Relaxed structures: ZrAuCu4

One point defect at a time was put into ZrAuCu4: Au-on-Cu antisite; Cu-on-Zr antisite; Au vacancy. The perfect cell has 24 atoms. Its lattice was held, and the atoms relaxed.

ZrAuCu4 (F-43m), relaxed in vdW-DF2 (VASP):
{"group": "F-43m", "cell": {"a": 7.199}, "sites": [["Au", "4d", 0.25, 0.25, 0.75], ["Cu", "16e", 0.1249, 0.1249, 0.3751], ["Zr", "4a", 0, 0, 0]]}

A neutral Au-on-Cu antisite in ZrAuCu4 (F-43m), 24-atom cell, relaxed in r2SCAN (our DFT code):
{"group": "R3m", "cell": {"a": 9.786, "c": 11.985}, "sites": [["Au", "3a", 0, 0, 0.3754], ["Au", "3a", 0, 0, 0.7513], ["Au", "9b", 0.0086, 0.5043, 0.7506], ["Cu", "9b", 0.0005, 0.5002, 0.375], ["Cu", "9b", 0.0841, 0.1681, 0.5478], ["Cu", "9b", 0.1694, 0.0847, 0.2021], ["Cu", "18c", 0.0004, 0.2504, 0.8746], ["Zr", "3a", 0, 0, 0.9965], ["Zr", "9b", 0.1672, 0.3344, 0.3342]]}

A neutral Au-on-Cu antisite in ZrAuCu4 (F-43m), 24-atom cell, relaxed in PBEsol (our DFT code):
{"group": "R3m", "cell": {"a": 9.73, "c": 11.916}, "sites": [["Au", "3a", 0, 0, 0.3754], ["Au", "3a", 0, 0, 0.7514], ["Au", "9b", 0.0078, 0.5039, 0.7505], ["Cu", "9b", 0.0004, 0.5002, 0.375], ["Cu", "9b", 0.084, 0.1681, 0.5477], ["Cu", "9b", 0.1692, 0.0846, 0.2021], ["Cu", "18c", 0.0003, 0.2503, 0.8747], ["Zr", "3a", 0, 0, 0.9967], ["Zr", "9b", 0.1671, 0.3343, 0.3341]]}

A neutral Au-on-Cu antisite in ZrAuCu4 (F-43m), 24-atom cell, relaxed in vdW-DF2 (VASP):
{"group": "R3m", "cell": {"a": 10.181, "c": 12.47}, "sites": [["Au", "3a", 0, 0, 0.3752], ["Au", "3a", 0, 0, 0.7518], ["Au", "9b", 0.0097, 0.5048, 0.7506], ["Cu", "9b", 0.0011, 0.5005, 0.3747], ["Cu", "9b", 0.0842, 0.1684, 0.5484], ["Cu", "9b", 0.1695, 0.0848, 0.2014], ["Cu", "18c", 0.083, 0.4163, 0.5414], ["Zr", "3a", 0, 0, 0.9962], ["Zr", "9b", 0.1671, 0.3342, 0.3343]]}

A neutral Au-on-Cu antisite in ZrAuCu4 (F-43m), 24-atom cell, relaxed in r2SCAN+SOC (our DFT code):
{"group": "R3m", "cell": {"a": 9.778, "c": 11.976}, "sites": [["Au", "3a", 0, 0, 0.3754], ["Au", "3a", 0, 0, 0.7514], ["Au", "9b", 0.0086, 0.5043, 0.7506], ["Cu", "9b", 0.0005, 0.5003, 0.375], ["Cu", "9b", 0.084, 0.168, 0.5476], ["Cu", "9b", 0.1694, 0.0847, 0.2022], ["Cu", "18c", 0.0003, 0.2504, 0.8746], ["Zr", "3a", 0, 0, 0.9965], ["Zr", "9b", 0.1671, 0.3342, 0.3343]]}

A neutral Cu-on-Zr antisite in ZrAuCu4 (F-43m), 24-atom cell, relaxed in r2SCAN (our DFT code):
{"group": "P-43m", "cell": {"a": 6.92}, "sites": [["Au", "4e", 0.2533, 0.2533, 0.7467], ["Cu", "1a", 0, 0, 0], ["Cu", "4e", 0.3742, 0.3742, 0.3742], ["Cu", "12i", 0.1218, 0.1218, 0.37], ["Zr", "3c", 0, 0.5, 0.5]]}

A neutral Cu-on-Zr antisite in ZrAuCu4 (F-43m), 24-atom cell, relaxed in PBEsol (our DFT code):
{"group": "P-43m", "cell": {"a": 6.88}, "sites": [["Au", "4e", 0.2531, 0.2531, 0.7469], ["Cu", "1a", 0, 0, 0], ["Cu", "4e", 0.3743, 0.3743, 0.3743], ["Cu", "12i", 0.1219, 0.1219, 0.3702], ["Zr", "3c", 0, 0.5, 0.5]]}

A neutral Cu-on-Zr antisite in ZrAuCu4 (F-43m), 24-atom cell, relaxed in vdW-DF2 (VASP):
{"group": "P-43m", "cell": {"a": 7.199}, "sites": [["Au", "4e", 0.2558, 0.2558, 0.7442], ["Cu", "1a", 0, 0, 0], ["Cu", "4e", 0.3738, 0.3738, 0.3738], ["Cu", "12i", 0.1227, 0.1227, 0.3713], ["Zr", "3c", 0, 0.5, 0.5]]}

A neutral Cu-on-Zr antisite in ZrAuCu4 (F-43m), 24-atom cell, relaxed in r2SCAN+SOC (our DFT code):
{"group": "P-43m", "cell": {"a": 6.914}, "sites": [["Au", "4e", 0.2536, 0.2536, 0.7464], ["Cu", "1a", 0, 0, 0], ["Cu", "4e", 0.3742, 0.3742, 0.3742], ["Cu", "12i", 0.1217, 0.1217, 0.3699], ["Zr", "3c", 0, 0.5, 0.5]]}

A neutral Au vacancy in ZrAuCu4 (F-43m), 24-atom cell, relaxed in r2SCAN (our DFT code):
{"group": "P-43m", "cell": {"a": 6.92}, "sites": [["Au", "3d", 0, 0, 0.5], ["Cu", "4e", 0.1257, 0.1257, 0.1257], ["Cu", "12i", 0.1267, 0.3751, 0.3751], ["Zr", "4e", 0.2534, 0.2534, 0.7466]]}

A neutral Au vacancy in ZrAuCu4 (F-43m), 24-atom cell, relaxed in PBEsol (our DFT code):
{"group": "P-43m", "cell": {"a": 6.88}, "sites": [["Au", "3d", 0, 0, 0.5], ["Cu", "4e", 0.1256, 0.1256, 0.1256], ["Cu", "12i", 0.1264, 0.375, 0.375], ["Zr", "4e", 0.2534, 0.2534, 0.7466]]}

A neutral Au vacancy in ZrAuCu4 (F-43m), 24-atom cell, relaxed in vdW-DF2 (VASP):
{"group": "P-43m", "cell": {"a": 7.199}, "sites": [["Au", "3d", 0, 0, 0.5], ["Cu", "4e", 0.126, 0.126, 0.126], ["Cu", "12i", 0.1301, 0.3772, 0.3772], ["Zr", "4e", 0.2505, 0.2505, 0.7495]]}

A neutral Au vacancy in ZrAuCu4 (F-43m), 24-atom cell, relaxed in r2SCAN+SOC (our DFT code):
{"group": "P-43m", "cell": {"a": 6.914}, "sites": [["Au", "3d", 0, 0, 0.5], ["Cu", "4e", 0.1257, 0.1257, 0.1257], ["Cu", "12i", 0.1266, 0.3751, 0.3751], ["Zr", "4e", 0.2531, 0.2531, 0.7469]]}
